Crystal record: Zr2AuZn3 (R-3m)

Zr2AuZn3 was modelled from Zr2AuAl3 (R-3m) by replacing Al by Zn.

r2SCAN: meta-GGA DFT (VASP), gave the structure
PBEsol: plane-wave DFT (VASP), relaxed for itself
PET-OMat-S: machine-learned potential, relaxed for itself
SOGGA11: plane-wave DFT (VASP), relaxed for itself

Computing times, on virtual CPUs of a shared Intel Xeon server
Method | k-points | One run
r2SCAN (VASP) | 8×8×8 | 6.2 min on 2 CPUs
PBEsol (VASP) | 8×8×8 | 74 s on 1 CPU
SOGGA11 (VASP) | 8×8×8 | 1.8 min on 1 CPU
PET-OMat-S | n/a | under 1 s on 1 CPU
One run is the wall time to compute the 6-atom cell from scratch, at fixed geometry with those k-points, plus any analysis of its bands, orbitals and charges, which differs between methods.

Optical values are for the mean permittivity over polarisations, from direct transitions, broadened by 0.1 eV or more, and lack excitons, local fields and phonons. They have a k-mesh of their own (14×14×14), which can leave them a few per cent off. Free electrons have Gaussian fillings of 0.2 eV here, and an assumed damping of 0.1 eV. In tests on known metals, the reflectance of orange or red light was typically 5 points off, but up to 30 in coloured ones such as copper and gold. In tests on known crystals, the index and extinction at 193 nm were typically 0.1 off, and at times 0.6. SOGGA11 is a GGA of the Minnesota family, which keeps the gradient expansion to second order and was otherwise fitted to molecules. The density of states is a broadened average over interpolated bands, and can be 20% or more from the value at the Fermi level itself.

data_Zr2AuZn3
_symmetry_space_group_name_H-M 'R-3m'
_symmetry_Int_Tables_number 166
_cell_length_a 5.232
_cell_length_b 5.232
_cell_length_c 13.006
_cell_angle_alpha 90
_cell_angle_beta 90
_cell_angle_gamma 120
loop_
_atom_site_label
_atom_site_fract_x
_atom_site_fract_y
_atom_site_fract_z
Zn1 0 0.5 0.5
Zr1 0 0 0.3757
Au1 0 0 0

Formation energy (eV/atom): r2SCAN gives −0.371, PBEsol gives −0.363, PET-OMat-S gives −0.341, SOGGA11 gives −0.334
Volume per atom (Å³): r2SCAN gives 17.13, PBEsol gives 16.73, PET-OMat-S gives 17.56, SOGGA11 gives 17.95
Reflectance at 589 nm (%): r2SCAN gives 53.5, PBEsol gives 54.7, SOGGA11 gives 53.2
Refractive index at 589 nm: r2SCAN gives 2.57, PBEsol gives 2.61, SOGGA11 gives 2.52
Extinction coefficient at 193 nm: r2SCAN gives 2.83, PBEsol gives 2.55, SOGGA11 gives 2.29
Bulk modulus (GPa): PET-OMat-S gives 105
Density of states at E_F (states/eV per atom): r2SCAN gives 1.18, PBEsol gives 1.26, SOGGA11 gives 1.32

It has no band gap in r2SCAN, and the states at the Fermi level are mainly Zr d. The hybrid HSE12 in the program VASP has no result, as it failed a test of convergence.

At 0 K, PET-OMat-S finds no imaginary vibration in a supercell of 48 atoms.